Relaxed structures: La5Au

In La5Au, one La atom in 20 (next to 12 La) was replaced by Ca or Zr. All runs used one cell of 24 atoms, in which the atoms and the lattice relaxed.

La5Au (P4/mmm), relaxed in PBEsol (VASP):
{"group": "P4/mmm", "cell": {"a": 3.732, "c": 13.32}, "sites": [["Au", "1d", 0.5, 0.5, 0.5], ["La", "1a", 0, 0, 0], ["La", "2g", 0, 0, 0.3665], ["La", "2h", 0.5, 0.5, 0.1869]]}

La5Au (P4/mmm), relaxed in MS0 (VASP):
{"group": "P4/mmm", "cell": {"a": 3.784, "c": 13.616}, "sites": [["Au", "1d", 0.5, 0.5, 0.5], ["La", "1a", 0, 0, 0], ["La", "2g", 0, 0, 0.3699], ["La", "2h", 0.5, 0.5, 0.1869]]}

Ca substituting for La (next to 12 La) in La5Au (P4/mmm), 1 in 20, relaxed in r2SCAN (VASP):
{"group": "I4/mmm", "cell": {"a": 7.676, "c": 27.498}, "sites": [["Au", "8f", 0.25, 0.25, 0.25], ["Ca", "2a", 0, 0, 0], ["La", "2b", 0, 0, 0.5], ["La", "4c", 0, 0.5, 0], ["La", "4e", 0, 0, 0.1783], ["La", "4e", 0, 0, 0.3082], ["La", "8g", 0, 0.5, 0.185], ["La", "16m", 0.2329, 0.2329, 0.4055]]}

Ca substituting for La (next to 12 La) in La5Au (P4/mmm), 1 in 20, relaxed in PBEsol (VASP):
{"group": "I4/mmm", "cell": {"a": 7.491, "c": 26.766}, "sites": [["Au", "8f", 0.25, 0.25, 0.25], ["Ca", "2a", 0, 0, 0], ["La", "2b", 0, 0, 0.5], ["La", "4c", 0, 0.5, 0], ["La", "4e", 0, 0, 0.1814], ["La", "4e", 0, 0, 0.314], ["La", "8g", 0, 0.5, 0.1839], ["La", "16m", 0.2434, 0.2434, 0.4058]]}

Ca substituting for La (next to 12 La) in La5Au (P4/mmm), 1 in 20, relaxed in MS0 (VASP):
{"group": "I4/mmm", "cell": {"a": 7.601, "c": 27.476}, "sites": [["Au", "8f", 0.25, 0.25, 0.25], ["Ca", "2a", 0, 0, 0], ["La", "2b", 0, 0, 0.5], ["La", "4c", 0, 0.5, 0], ["La", "4e", 0, 0, 0.1806], ["La", "4e", 0, 0, 0.3086], ["La", "8g", 0, 0.5, 0.186], ["La", "16m", 0.2329, 0.2329, 0.4062]]}

Zr substituting for La (next to 12 La) in La5Au (P4/mmm), 1 in 20, relaxed in r2SCAN (VASP):
{"group": "I4/mmm", "cell": {"a": 7.637, "c": 26.922}, "sites": [["Au", "8f", 0.25, 0.25, 0.25], ["La", "2b", 0, 0, 0.5], ["La", "4c", 0, 0.5, 0], ["La", "4e", 0, 0, 0.1909], ["La", "4e", 0, 0, 0.324], ["La", "8g", 0, 0.5, 0.1833], ["La", "16m", 0.2275, 0.2275, 0.0897], ["Zr", "2a", 0, 0, 0]]}

Zr substituting for La (next to 12 La) in La5Au (P4/mmm), 1 in 20, relaxed in PBEsol (VASP):
{"group": "I4/mmm", "cell": {"a": 7.438, "c": 26.314}, "sites": [["Au", "8f", 0.25, 0.25, 0.25], ["La", "2b", 0, 0, 0.5], ["La", "4c", 0, 0.5, 0], ["La", "4e", 0, 0, 0.1855], ["La", "4e", 0, 0, 0.3221], ["La", "8g", 0, 0.5, 0.1822], ["La", "16m", 0.2365, 0.2365, 0.0897], ["Zr", "2a", 0, 0, 0]]}

Zr substituting for La (next to 12 La) in La5Au (P4/mmm), 1 in 20, relaxed in MS0 (VASP):
{"group": "I4/mmm", "cell": {"a": 7.524, "c": 27.214}, "sites": [["Au", "8f", 0.25, 0.25, 0.25], ["La", "2b", 0, 0, 0.5], ["La", "4c", 0, 0.5, 0], ["La", "4e", 0, 0, 0.1897], ["La", "4e", 0, 0, 0.3191], ["La", "8g", 0, 0.5, 0.1844], ["La", "16m", 0.2288, 0.2288, 0.0884], ["Zr", "2a", 0, 0, 0]]}
